Relaxed structures: In2AlPAs2

The amount of Te in In2AlPAs2 was varied, by putting it in place of one As atom in cells of 30 and 12 atoms. In each cell the atoms and the lattice relaxed.

Te substituting for As in In2AlPAs2 (I-4m2), 10% Te, relaxed in r2SCAN (VASP):
30
Lattice="8.3411 -4.2209 0 -4.1745 -8.4496 0 6.2578 2.1143 -8.9337" pbc="T T T"
P 4.153 -4.251 -8.918
P 8.34 -4.26 -8.922
P 12.513 -4.181 -8.922
P 8.36 0.032 -8.918
In 10.396 -8.464 -7.43
In 6.283 -8.426 -7.43
In 6.244 -4.202 -7.432
In 10.427 -4.22 -7.427
In 6.268 -0.018 -7.432
As 10.444 -6.337 -5.851
As 10.409 -2.103 -5.851
As 2.098 -6.354 -5.844
As 6.24 -6.314 -5.844
As 6.256 -2.11 -5.826
Al -0.006 -6.515 -4.575
Al 8.344 -6.154 -4.575
Al 4.169 -6.334 -4.459
Al 4.173 -2.126 -4.468
Al 8.34 -2.093 -4.468
As -0.01 -8.495 -3.116
As 4.148 -8.439 -3.139
Te -0.002 -4.224 -3.1
As 4.19 -4.23 -3.139
As 8.348 -4.174 -3.116
In 2.076 -8.457 -1.501
In -2.089 -8.449 -1.496
In 6.262 -4.212 -1.501
In 6.055 -8.441 -1.341
In 2.283 -4.228 -1.341
P 2.082 -10.559 -0.023

Te substituting for As in In2AlPAs2 (I-4m2), 10% Te, relaxed in PBEsol (GPAW):
30
Lattice="8.3187 -4.2107 0 -4.1611 -8.4248 0 6.2399 2.107 -8.8852" pbc="T T T"
P 4.145 -4.239 -8.87
P 8.317 -4.248 -8.873
P 12.481 -4.172 -8.873
P 8.334 0.029 -8.87
In 6.265 -8.405 -7.399
In 10.371 -8.44 -7.399
In 6.229 -4.191 -7.395
In 10.399 -4.21 -7.393
In 6.249 -0.019 -7.395
As 2.096 -6.334 -5.827
As 6.221 -6.301 -5.827
As 10.419 -6.323 -5.833
As 6.239 -2.105 -5.804
As 10.378 -2.098 -5.833
Al -0.004 -6.495 -4.551
Al 8.322 -6.14 -4.551
Al 4.159 -6.317 -4.433
Al 4.161 -2.118 -4.441
Al 8.317 -2.092 -4.441
As -0.006 -8.469 -3.081
As 4.14 -8.417 -3.11
Te -0.001 -4.212 -3.08
As 4.178 -4.218 -3.11
As 8.324 -4.166 -3.081
In -2.081 -8.425 -1.478
In 2.076 -8.431 -1.484
In 6.241 -4.203 -1.484
In 6.053 -8.419 -1.335
In 2.265 -4.216 -1.335
P 2.078 -10.53 -0.024

Te substituting for As in In2AlPAs2 (I-4m2), 25% Te, relaxed in r2SCAN (VASP):
12
Lattice="-4.1744 4.2895 0 -4.1783 -4.293 0 -2.0891 -2.1465 9.0441" pbc="T T T"
P -6.265 -2.148 0.021
P -2.089 -2.147 0.021
In -4.176 -2.149 1.509
In -4.177 2.145 1.509
As -4.178 -4.293 3.091
As -4.176 -0.002 3.081
Al -2.088 -0.096 4.398
Al -6.265 0.093 4.398
As -2.089 -2.147 5.761
Te -6.265 -2.148 5.975
In -8.671 -2.148 7.728
In -3.86 -2.149 7.728

Te substituting for As in In2AlPAs2 (I-4m2), 25% Te, relaxed in PBEsol (GPAW):
12
Lattice="-4.1616 4.2839 0 -4.1631 -4.2851 0 -2.0815 -2.1426 8.9797" pbc="T T T"
P -6.244 -2.143 0.022
P -2.082 -2.143 0.013
In -4.158 -2.144 1.496
In -4.167 2.143 1.496
As -4.162 -0.001 3.048
As -4.163 -4.285 3.055
Al -2.08 -0.096 4.373
Al -6.245 0.095 4.373
As -2.082 -2.143 5.75
Te -6.244 -2.143 5.936
In -8.608 -2.145 7.669
In -3.879 -2.141 7.669
